Relaxed structures: PrCoMnSi2

Films of PrCoMnSi2 with (100) faces were cut to different thicknesses. Each has the bulk's composition, and bare surfaces. The in-plane lattice was held at the bulk's, and all atoms relaxed.

The (100) surface of PrCoMnSi2 (I-4m2), 4.0 Å film, spin-polarized, relaxed in PBEsol (VASP):
10
Lattice="3.956 0 0 0 9.4436 0 0 0 14.9778" pbc="T T F"
Si 1.978 8.506 5.937
Mn 0 7.133 6.05
Si 1.978 1.374 6.659
Pr 1.978 4.43 6.791
Co 0 2.167 7.416
Co 1.978 6.889 7.561
Pr 0 9.152 8.187
Si 0 6.095 8.318
Mn 1.978 2.411 8.927
Si 0 3.784 9.041
